Tetragonal Ba2AuScCl8 from first principles

This crystal was modelled from Ba2AuGaF8 (P4mm; itself made from BaSnF4 by substitution) by replacing F by Cl, then replacing Ga by Sc.

We optimised the atoms and lattice with plane-wave PBE+D3(BJ) in VASP, keeping the symmetry.

Computing times, on virtual CPUs of a shared server
Method | k-points | One run
PBE+D3(BJ) (VASP) | 6×6×2 | 2.8 min on 2 CPUs
One run is the wall time to compute the 12-atom cell from scratch, at fixed geometry with those k-points, plus any analysis of its bands, orbitals and charges, which differs between methods.

A machine-learned potential finds that this structure, once disturbed, distorts and gains at least 169 meV per atom. The density of states is a broadened average over interpolated bands, and can be 20% or more from the value at the Fermi level itself. The orbitals' densities at the program's own Fermi level add up to more than the PBE+D3(BJ) density of states. Two such values in three are over 10% too low, and some by half.

The crystal is tetragonal (P4mm). Its primitive cell in extended XYZ format, in Å:
12
Lattice="4.9799 0 0 0 4.9799 0 0 0 13.136" pbc="T T T"
Cl 0 2.49 11.392
Cl 2.49 0 11.392
Cl 2.49 0 1.662
Cl 0 2.49 1.662
Cl 0 2.49 6.534
Cl 2.49 0 6.534
Cl 0 0 4.014
Cl 2.49 2.49 8.788
Sc 0 0 1.625
Ba 0 0 8.738
Ba 2.49 2.49 4.886
Au 2.49 2.49 11.589

Property | PBE+D3(BJ)
Formation energy (eV/atom) | −1.883
Volume per atom (Å³) | 27.15
Density of states within 0.4 eV of E_F (states/eV per atom) | 0.20

It has no band gap in PBE+D3(BJ), and the states at the Fermi level are mainly Sc d.